Relaxed structures: NaNb3O8

In NaNb3O8, one Nb atom in 12 (4-fold site) was replaced by Zr, Hf or Ta. All runs used one cell of 48 atoms, in which the atoms and the lattice relaxed.

NaNb3O8 (Pmmn), relaxed in HSE06:
{"group": "Pmmn", "origin": 2, "cell": {"a": 3.771, "b": 8.795, "c": 10.321}, "sites": [["Na", "2a", 0.25, 0.25, 0.0664], ["Nb", "2b", 0.25, 0.75, 0.4822], ["Nb", "4e", 0.25, 0.0572, 0.7466], ["O", "2a", 0.25, 0.25, 0.5754], ["O", "2a", 0.25, 0.25, 0.8399], ["O", "4e", 0.25, 0.5754, 0.8711], ["O", "4e", 0.25, 0.5897, 0.3065], ["O", "4e", 0.25, 0.5935, 0.5937]]}

NaNb3O8 (Pmmn), relaxed in r2SCAN+D3(BJ):
{"group": "Pmmn", "origin": 2, "cell": {"a": 3.773, "b": 8.775, "c": 10.131}, "sites": [["Na", "2a", 0.25, 0.25, 0.0725], ["Nb", "2b", 0.25, 0.75, 0.4807], ["Nb", "4e", 0.25, 0.0561, 0.7528], ["O", "2a", 0.25, 0.25, 0.5781], ["O", "2a", 0.25, 0.25, 0.8477], ["O", "4e", 0.25, 0.5792, 0.8795], ["O", "4e", 0.25, 0.5892, 0.3018], ["O", "4e", 0.25, 0.5921, 0.5951]]}

Zr substituting for Nb (4-fold site) in NaNb3O8 (Pmmn), 1 in 12, spin-polarized, relaxed in HSE06:
{"group": "Amm2", "cell": {"a": 8.746, "b": 7.576, "c": 20.807}, "sites": [["Na", "2a", 0, 0, 0.4662], ["Na", "2a", 0, 0, 0.9687], ["Na", "4e", 0.5, 0.2473, 0.033], ["Nb", "2b", 0.5, 0, 0.2599], ["Nb", "4c", 0.1937, 0, 0.1278], ["Nb", "4c", 0.1938, 0, 0.624], ["Nb", "4d", 0, 0.249, 0.7404], ["Nb", "8f", 0.3058, 0.2485, 0.3743], ["O", "2a", 0, 0, 0.0815], ["O", "2a", 0, 0, 0.2127], ["O", "2a", 0, 0, 0.578], ["O", "2a", 0, 0, 0.7113], ["O", "4c", 0.3255, 0, 0.5614], ["O", "4c", 0.3262, 0, 0.0657], ["O", "4c", 0.333, 0, 0.3493], ["O", "4c", 0.3352, 0, 0.8483], ["O", "4c", 0.3421, 0, 0.2044], ["O", "4c", 0.357, 0, 0.6936], ["O", "4e", 0.5, 0.2406, 0.2921], ["O", "4e", 0.5, 0.2482, 0.9207], ["O", "8f", 0.1575, 0.247, 0.7959], ["O", "8f", 0.1603, 0.2485, 0.6524], ["O", "8f", 0.1722, 0.2499, 0.4359], ["Zr", "2b", 0.5, 0, 0.7661]]}

Zr substituting for Nb (4-fold site) in NaNb3O8 (Pmmn), 1 in 12, spin-polarized, relaxed in PBEsol:
{"group": "Amm2", "cell": {"a": 8.757, "b": 7.603, "c": 20.654}, "sites": [["Na", "2a", 0, 0, 0.4658], ["Na", "2a", 0, 0, 0.967], ["Na", "4e", 0.5, 0.2475, 0.0337], ["Nb", "2b", 0.5, 0, 0.2611], ["Nb", "4c", 0.195, 0, 0.1273], ["Nb", "4c", 0.1953, 0, 0.6254], ["Nb", "4d", 0, 0.2494, 0.7396], ["Nb", "8f", 0.3063, 0.2491, 0.3742], ["O", "2a", 0, 0, 0.0803], ["O", "2a", 0, 0, 0.2125], ["O", "2a", 0, 0, 0.5785], ["O", "2a", 0, 0, 0.7108], ["O", "4c", 0.3286, 0, 0.0641], ["O", "4c", 0.3301, 0, 0.5615], ["O", "4c", 0.3355, 0, 0.3487], ["O", "4c", 0.3359, 0, 0.849], ["O", "4c", 0.341, 0, 0.2042], ["O", "4c", 0.3425, 0, 0.6968], ["O", "4e", 0.5, 0.2421, 0.2917], ["O", "4e", 0.5, 0.2492, 0.9215], ["O", "8f", 0.1583, 0.2496, 0.1513], ["O", "8f", 0.1586, 0.2478, 0.7959], ["O", "8f", 0.1709, 0.2488, 0.4368], ["Zr", "2b", 0.5, 0, 0.7639]]}

Zr substituting for Nb (4-fold site) in NaNb3O8 (Pmmn), 1 in 12, spin-polarized, relaxed in r2SCAN:
{"group": "Amm2", "cell": {"a": 8.772, "b": 7.597, "c": 20.608}, "sites": [["Na", "2a", 0, 0, 0.4644], ["Na", "2a", 0, 0, 0.9669], ["Na", "4e", 0.5, 0.2463, 0.0348], ["Nb", "2b", 0.5, 0, 0.2601], ["Nb", "4c", 0.194, 0, 0.6229], ["Nb", "4c", 0.1941, 0, 0.1259], ["Nb", "4d", 0, 0.2492, 0.7401], ["Nb", "8f", 0.3055, 0.2487, 0.3759], ["O", "2a", 0, 0, 0.079], ["O", "2a", 0, 0, 0.2122], ["O", "2a", 0, 0, 0.576], ["O", "2a", 0, 0, 0.7104], ["O", "4c", 0.3283, 0, 0.0631], ["O", "4c", 0.3295, 0, 0.5598], ["O", "4c", 0.3335, 0, 0.3503], ["O", "4c", 0.3353, 0, 0.8497], ["O", "4c", 0.3411, 0, 0.2038], ["O", "4c", 0.3515, 0, 0.6939], ["O", "4e", 0.5, 0.2411, 0.2924], ["O", "4e", 0.5, 0.2484, 0.9228], ["O", "8f", 0.1584, 0.247, 0.7964], ["O", "8f", 0.1594, 0.2491, 0.651], ["O", "8f", 0.1703, 0.2494, 0.4383], ["Zr", "2b", 0.5, 0, 0.7654]]}

Zr substituting for Nb (4-fold site) in NaNb3O8 (Pmmn), 1 in 12, spin-polarized, relaxed in r2SCAN+D3(BJ):
{"group": "Amm2", "cell": {"a": 8.743, "b": 7.584, "c": 20.373}, "sites": [["Na", "2a", 0, 0, 0.4628], ["Na", "2a", 0, 0, 0.9654], ["Na", "4e", 0.5, 0.2464, 0.0363], ["Nb", "2b", 0.5, 0, 0.2605], ["Nb", "4c", 0.1943, 0, 0.6216], ["Nb", "4c", 0.1944, 0, 0.1247], ["Nb", "4d", 0, 0.2491, 0.7398], ["Nb", "8f", 0.3052, 0.2487, 0.3772], ["O", "2a", 0, 0, 0.0773], ["O", "2a", 0, 0, 0.2117], ["O", "2a", 0, 0, 0.5743], ["O", "2a", 0, 0, 0.7098], ["O", "4c", 0.3296, 0, 0.0614], ["O", "4c", 0.3308, 0, 0.558], ["O", "4c", 0.3332, 0, 0.3512], ["O", "4c", 0.3349, 0, 0.8507], ["O", "4c", 0.3408, 0, 0.2035], ["O", "4c", 0.3519, 0, 0.6933], ["O", "4e", 0.5, 0.2412, 0.2931], ["O", "4e", 0.5, 0.2485, 0.9246], ["O", "8f", 0.1588, 0.2468, 0.7967], ["O", "8f", 0.1597, 0.249, 0.6501], ["O", "8f", 0.169, 0.2494, 0.4401], ["Zr", "2b", 0.5, 0, 0.7658]]}

Hf substituting for Nb (4-fold site) in NaNb3O8 (Pmmn), 1 in 12, spin-polarized, relaxed in HSE06:
{"group": "Amm2", "cell": {"a": 8.749, "b": 7.578, "c": 20.784}, "sites": [["Hf", "2b", 0.5, 0, 0.7666], ["Na", "2a", 0, 0, 0.4666], ["Na", "2a", 0, 0, 0.9687], ["Na", "4e", 0.5, 0.2474, 0.033], ["Nb", "2b", 0.5, 0, 0.2596], ["Nb", "4c", 0.1935, 0, 0.1277], ["Nb", "4c", 0.194, 0, 0.6244], ["Nb", "4d", 0, 0.2492, 0.7403], ["Nb", "8f", 0.3058, 0.2484, 0.3741], ["O", "2a", 0, 0, 0.0813], ["O", "2a", 0, 0, 0.2126], ["O", "2a", 0, 0, 0.5785], ["O", "2a", 0, 0, 0.7116], ["O", "4c", 0.3253, 0, 0.5616], ["O", "4c", 0.326, 0, 0.0655], ["O", "4c", 0.3336, 0, 0.3493], ["O", "4c", 0.3353, 0, 0.8477], ["O", "4c", 0.3421, 0, 0.2043], ["O", "4c", 0.3557, 0, 0.6944], ["O", "4e", 0.5, 0.241, 0.2917], ["O", "4e", 0.5, 0.2476, 0.9204], ["O", "8f", 0.1574, 0.2477, 0.796], ["O", "8f", 0.1601, 0.2488, 0.6525], ["O", "8f", 0.1724, 0.25, 0.4359]]}

Hf substituting for Nb (4-fold site) in NaNb3O8 (Pmmn), 1 in 12, spin-polarized, relaxed in PBEsol:
{"group": "Amm2", "cell": {"a": 8.752, "b": 7.602, "c": 20.624}, "sites": [["Hf", "2b", 0.5, 0, 0.7647], ["Na", "2a", 0, 0, 0.4661], ["Na", "2a", 0, 0, 0.9668], ["Na", "4e", 0.5, 0.2468, 0.0339], ["Nb", "2b", 0.5, 0, 0.2608], ["Nb", "4c", 0.1947, 0, 0.127], ["Nb", "4c", 0.1957, 0, 0.6258], ["Nb", "4d", 0, 0.2496, 0.7395], ["Nb", "8f", 0.3063, 0.249, 0.3741], ["O", "2a", 0, 0, 0.08], ["O", "2a", 0, 0, 0.2123], ["O", "2a", 0, 0, 0.5789], ["O", "2a", 0, 0, 0.711], ["O", "4c", 0.3285, 0, 0.0638], ["O", "4c", 0.3303, 0, 0.5617], ["O", "4c", 0.3359, 0, 0.3488], ["O", "4c", 0.3365, 0, 0.8483], ["O", "4c", 0.3409, 0, 0.2041], ["O", "4c", 0.3435, 0, 0.6972], ["O", "4e", 0.5, 0.2427, 0.2913], ["O", "4e", 0.5, 0.2485, 0.9215], ["O", "8f", 0.1584, 0.2495, 0.1515], ["O", "8f", 0.1586, 0.2483, 0.796], ["O", "8f", 0.171, 0.2494, 0.4368]]}

Hf substituting for Nb (4-fold site) in NaNb3O8 (Pmmn), 1 in 12, spin-polarized, relaxed in r2SCAN:
{"group": "Amm2", "cell": {"a": 8.771, "b": 7.597, "c": 20.579}, "sites": [["Hf", "2b", 0.5, 0, 0.7661], ["Na", "2a", 0, 0, 0.4649], ["Na", "2a", 0, 0, 0.9666], ["Na", "4e", 0.5, 0.2463, 0.0348], ["Nb", "2b", 0.5, 0, 0.2599], ["Nb", "4c", 0.194, 0, 0.1257], ["Nb", "4c", 0.1945, 0, 0.6235], ["Nb", "4d", 0, 0.2495, 0.74], ["Nb", "8f", 0.3056, 0.2487, 0.3756], ["O", "2a", 0, 0, 0.0787], ["O", "2a", 0, 0, 0.212], ["O", "2a", 0, 0, 0.5767], ["O", "2a", 0, 0, 0.7108], ["O", "4c", 0.3283, 0, 0.0628], ["O", "4c", 0.3296, 0, 0.5602], ["O", "4c", 0.3342, 0, 0.3503], ["O", "4c", 0.3361, 0, 0.8487], ["O", "4c", 0.3411, 0, 0.2036], ["O", "4c", 0.3511, 0, 0.695], ["O", "4e", 0.5, 0.2418, 0.2919], ["O", "4e", 0.5, 0.2476, 0.9227], ["O", "8f", 0.1584, 0.2478, 0.7964], ["O", "8f", 0.1595, 0.2493, 0.6511], ["O", "8f", 0.1706, 0.2499, 0.9382]]}

Hf substituting for Nb (4-fold site) in NaNb3O8 (Pmmn), 1 in 12, spin-polarized, relaxed in r2SCAN+D3(BJ):
{"group": "Amm2", "cell": {"a": 8.743, "b": 7.584, "c": 20.34}, "sites": [["Hf", "2b", 0.5, 0, 0.7665], ["Na", "2a", 0, 0, 0.4633], ["Na", "2a", 0, 0, 0.9651], ["Na", "4e", 0.5, 0.2464, 0.0364], ["Nb", "2b", 0.5, 0, 0.2602], ["Nb", "4c", 0.1943, 0, 0.1244], ["Nb", "4c", 0.1949, 0, 0.6221], ["Nb", "4d", 0, 0.2494, 0.7397], ["Nb", "8f", 0.3053, 0.2487, 0.377], ["O", "2a", 0, 0, 0.077], ["O", "2a", 0, 0, 0.2115], ["O", "2a", 0, 0, 0.5749], ["O", "2a", 0, 0, 0.7102], ["O", "4c", 0.3296, 0, 0.0611], ["O", "4c", 0.331, 0, 0.5583], ["O", "4c", 0.3339, 0, 0.3513], ["O", "4c", 0.3357, 0, 0.8498], ["O", "4c", 0.3408, 0, 0.2033], ["O", "4c", 0.3513, 0, 0.6945], ["O", "4e", 0.5, 0.2418, 0.2925], ["O", "4e", 0.5, 0.2476, 0.9245], ["O", "8f", 0.1587, 0.2477, 0.7968], ["O", "8f", 0.1597, 0.2493, 0.6501], ["O", "8f", 0.1693, 0.2499, 0.94]]}

Ta substituting for Nb (4-fold site) in NaNb3O8 (Pmmn), 1 in 12, relaxed in HSE06:
{"group": "Amm2", "cell": {"a": 8.793, "b": 7.552, "c": 20.63}, "sites": [["Na", "2a", 0, 0, 0.4681], ["Na", "2a", 0, 0, 0.9669], ["Na", "4e", 0.5, 0.2497, 0.5333], ["Nb", "2b", 0.5, 0, 0.2587], ["Nb", "4c", 0.1925, 0, 0.1265], ["Nb", "4c", 0.194, 0, 0.6272], ["Nb", "4d", 0, 0.2499, 0.2408], ["Nb", "8f", 0.3068, 0.2497, 0.3732], ["O", "2a", 0, 0, 0.0797], ["O", "2a", 0, 0, 0.2124], ["O", "2a", 0, 0, 0.5811], ["O", "2a", 0, 0, 0.7128], ["O", "4c", 0.3248, 0, 0.5641], ["O", "4c", 0.3254, 0, 0.0643], ["O", "4c", 0.3395, 0, 0.3472], ["O", "4c", 0.341, 0, 0.8458], ["O", "4c", 0.3426, 0, 0.7029], ["O", "4c", 0.3436, 0, 0.2031], ["O", "4e", 0.5, 0.249, 0.9196], ["O", "4e", 0.5, 0.2496, 0.2875], ["O", "8f", 0.1565, 0.2497, 0.2969], ["O", "8f", 0.16, 0.2493, 0.1533], ["O", "8f", 0.1747, 0.2489, 0.9356], ["Ta", "2b", 0.5, 0, 0.7601]]}

Ta substituting for Nb (4-fold site) in NaNb3O8 (Pmmn), 1 in 12, relaxed in PBEsol:
{"group": "Amm2", "cell": {"a": 8.773, "b": 7.565, "c": 20.564}, "sites": [["Na", "2a", 0, 0, 0.4672], ["Na", "2a", 0, 0, 0.966], ["Na", "4e", 0.5, 0.2497, 0.5341], ["Nb", "2b", 0.5, 0, 0.2596], ["Nb", "4c", 0.1929, 0, 0.1261], ["Nb", "4c", 0.1943, 0, 0.6267], ["Nb", "4d", 0, 0.2499, 0.24], ["Nb", "8f", 0.3065, 0.2497, 0.3736], ["O", "2a", 0, 0, 0.0787], ["O", "2a", 0, 0, 0.2117], ["O", "2a", 0, 0, 0.58], ["O", "2a", 0, 0, 0.7122], ["O", "4c", 0.3273, 0, 0.5631], ["O", "4c", 0.3278, 0, 0.0633], ["O", "4c", 0.3401, 0, 0.3476], ["O", "4c", 0.3412, 0, 0.8464], ["O", "4c", 0.3414, 0, 0.7032], ["O", "4c", 0.3419, 0, 0.2033], ["O", "4e", 0.5, 0.249, 0.9207], ["O", "4e", 0.5, 0.2499, 0.288], ["O", "8f", 0.1581, 0.2496, 0.2967], ["O", "8f", 0.1596, 0.2494, 0.1528], ["O", "8f", 0.1722, 0.2491, 0.9366], ["Ta", "2b", 0.5, 0, 0.7608]]}

Ta substituting for Nb (4-fold site) in NaNb3O8 (Pmmn), 1 in 12, relaxed in r2SCAN:
{"group": "Amm2", "cell": {"a": 8.802, "b": 7.567, "c": 20.483}, "sites": [["Na", "2a", 0, 0, 0.0347], ["Na", "2a", 0, 0, 0.5335], ["Na", "4e", 0.5, 0.2497, 0.4652], ["Nb", "2b", 0.5, 0, 0.7409], ["Nb", "4c", 0.1933, 0, 0.8752], ["Nb", "4c", 0.1948, 0, 0.3745], ["Nb", "4d", 0, 0.2499, 0.7596], ["Nb", "8f", 0.3062, 0.2498, 0.6251], ["O", "2a", 0, 0, 0.2879], ["O", "2a", 0, 0, 0.421], ["O", "2a", 0, 0, 0.7884], ["O", "2a", 0, 0, 0.9224], ["O", "4c", 0.3275, 0, 0.4381], ["O", "4c", 0.328, 0, 0.938], ["O", "4c", 0.3396, 0, 0.6516], ["O", "4c", 0.341, 0, 0.153], ["O", "4c", 0.3421, 0, 0.2972], ["O", "4c", 0.3424, 0, 0.7972], ["O", "4e", 0.5, 0.2489, 0.0782], ["O", "4e", 0.5, 0.25, 0.7119], ["O", "8f", 0.1577, 0.2496, 0.7028], ["O", "8f", 0.1602, 0.2493, 0.848], ["O", "8f", 0.1721, 0.2489, 0.0621], ["Ta", "2b", 0.5, 0, 0.2396]]}

Ta substituting for Nb (4-fold site) in NaNb3O8 (Pmmn), 1 in 12, relaxed in r2SCAN+D3(BJ):
{"group": "Amm2", "cell": {"a": 8.774, "b": 7.554, "c": 20.245}, "sites": [["Na", "2a", 0, 0, 0.4649], ["Na", "2a", 0, 0, 0.9636], ["Na", "4e", 0.5, 0.2496, 0.5364], ["Nb", "2b", 0.5, 0, 0.2594], ["Nb", "4c", 0.1935, 0, 0.1234], ["Nb", "4c", 0.195, 0, 0.6241], ["Nb", "4d", 0, 0.2499, 0.2402], ["Nb", "8f", 0.3059, 0.2498, 0.3763], ["O", "2a", 0, 0, 0.0758], ["O", "2a", 0, 0, 0.211], ["O", "2a", 0, 0, 0.5772], ["O", "2a", 0, 0, 0.7115], ["O", "4c", 0.3288, 0, 0.5601], ["O", "4c", 0.3294, 0, 0.0602], ["O", "4c", 0.3394, 0, 0.3494], ["O", "4c", 0.3406, 0, 0.8481], ["O", "4c", 0.3417, 0, 0.7024], ["O", "4c", 0.3421, 0, 0.2025], ["O", "4e", 0.5, 0.2489, 0.9236], ["O", "4e", 0.5, 0.25, 0.2887], ["O", "8f", 0.158, 0.2496, 0.2976], ["O", "8f", 0.1604, 0.2494, 0.151], ["O", "8f", 0.1707, 0.249, 0.9397], ["Ta", "2b", 0.5, 0, 0.7607]]}
